Relaxed structures: Ti5Si3

In Ti5Si3, one Ti atom in 20 (8-fold site) was replaced by Nb or W. All runs used one cell of 32 atoms, in which the atoms and the lattice relaxed.

Nb substituting for Ti (8-fold site) in Ti5Si3 (P63/mcm), 1 in 20, relaxed in r2SCAN (VASP):
{"group": "P312", "cell": {"a": 7.46, "c": 10.247}, "sites": [["Nb", "1c", "1/3", "2/3", 0], ["Si", "6l", 0.392, 0, 0.3748], ["Si", "6l", 0.392, 0.0022, 0.8732], ["Ti", "1d", "1/3", "2/3", 0.5], ["Ti", "1e", "2/3", "1/3", 0], ["Ti", "1f", "2/3", "1/3", 0.5], ["Ti", "2h", "1/3", "2/3", 0.2504], ["Ti", "2i", "2/3", "1/3", 0.2504], ["Ti", "6l", 0, 0.2506, 0.6245], ["Ti", "6l", 0.0004, 0.2514, 0.1243]]}

Nb substituting for Ti (8-fold site) in Ti5Si3 (P63/mcm), 1 in 20, relaxed in PBEsol (VASP):
{"group": "P312", "cell": {"a": 7.414, "c": 10.156}, "sites": [["Nb", "1c", "1/3", "2/3", 0], ["Si", "6l", 0.3926, 0.0001, 0.3749], ["Si", "6l", 0.3926, 0.0024, 0.873], ["Ti", "1d", "1/3", "2/3", 0.5], ["Ti", "1e", "2/3", "1/3", 0], ["Ti", "1f", "2/3", "1/3", 0.5], ["Ti", "2h", "1/3", "2/3", 0.2506], ["Ti", "2i", "2/3", "1/3", 0.2505], ["Ti", "6l", 0.0001, 0.2498, 0.6245], ["Ti", "6l", 0.0006, 0.2508, 0.1243]]}

W substituting for Ti (8-fold site) in Ti5Si3 (P63/mcm), 1 in 20, relaxed in r2SCAN (VASP):
{"group": "P312", "cell": {"a": 7.442, "c": 10.21}, "sites": [["Si", "6l", 0.0005, 0.3931, 0.8766], ["Si", "6l", 0.3919, 0.0001, 0.3744], ["Ti", "1d", "1/3", "2/3", 0.5], ["Ti", "1e", "2/3", "1/3", 0], ["Ti", "1f", "2/3", "1/3", 0.5], ["Ti", "2h", "1/3", "2/3", 0.2499], ["Ti", "2i", "2/3", "1/3", 0.2491], ["Ti", "6l", 0.0004, 0.2509, 0.6253], ["Ti", "6l", 0.25, 0.0005, 0.1239], ["W", "1c", "1/3", "2/3", 0]]}

W substituting for Ti (8-fold site) in Ti5Si3 (P63/mcm), 1 in 20, relaxed in PBEsol (VASP):
{"group": "P312", "cell": {"a": 7.397, "c": 10.125}, "sites": [["Si", "6l", 0.0001, 0.3932, 0.8759], ["Si", "6l", 0.3926, 0.0002, 0.3745], ["Ti", "1d", "1/3", "2/3", 0.5], ["Ti", "1e", "2/3", "1/3", 0], ["Ti", "1f", "2/3", "1/3", 0.5], ["Ti", "2h", "1/3", "2/3", 0.2503], ["Ti", "2i", "2/3", "1/3", 0.2493], ["Ti", "6l", 0.0004, 0.25, 0.6252], ["Ti", "6l", 0.2494, 0.0001, 0.1238], ["W", "1c", "1/3", "2/3", 0]]}
